Orthorhombic MgHf2Zr from first principles

The starting structure is that of HfZr (P-6m2), with 1/2 of the Zr replaced by Mg in one ordered arrangement.

How was it computed?
PBEsol: plane-wave DFT (VASP), gave the structure
SevenNet-0: machine-learned potential, relaxed for itself
r2SCAN+rVV10: meta-GGA DFT (VASP), at the PBEsol geometry

Computing times, on virtual CPUs of a shared server
Method | k-points | One run
PBEsol (VASP) | 11×2×6 | 3 min on 8 CPUs
r2SCAN+rVV10 (VASP) | 11×2×6 | 6.4 min on 16 CPUs
SevenNet-0 | n/a | under 1 s on 1 CPU
One run is the wall time to compute the 12-atom cell from scratch, at fixed geometry with those k-points, plus any analysis of its bands, orbitals and charges, which differs between methods.

The density of states is a broadened average over interpolated bands, and can be 20% or more from the value at the Fermi level itself.

Where are the atoms?
The crystal is orthorhombic (Pmm2). Its primitive cell in POSCAR format:
MgHf2Zr
1.0
-3.0942 0 0
0 15.1977 0
0 0 -5.4742
Mg Zr Hf
3 3 6
Direct
0 0.6649 0.0048
0 0.3351 0.0048
0.5 0 0.5086
0 0 0.9899
0.5 0.6721 0.4904
0.5 0.3279 0.4904
0.5 0.5 0.8283
0.5 0.1691 0.8375
0.5 0.8309 0.8375
0 0.5 0.3391
0 0.1638 0.3344
0 0.8362 0.3344

What does the calculation predict?
Method | Formation energy (eV/atom) | Volume per atom (Å³) | Bulk modulus (GPa) | Density of states within 0.4 eV of E_F (states/eV per atom)
PBEsol | 0.081 | 21.45 | n/a | 1.03
SevenNet-0 | 0.065 | 22.37 | 81 | n/a
r2SCAN+rVV10 | n/a | n/a | n/a | 0.94

It has no band gap in PBEsol, and the states at the Fermi level are mainly Hf d and Zr d.

What is known of its stability?
At 0 K, SevenNet-0 finds no imaginary vibration in a supercell of 48 atoms. In PBEsol it is unstable against its elements.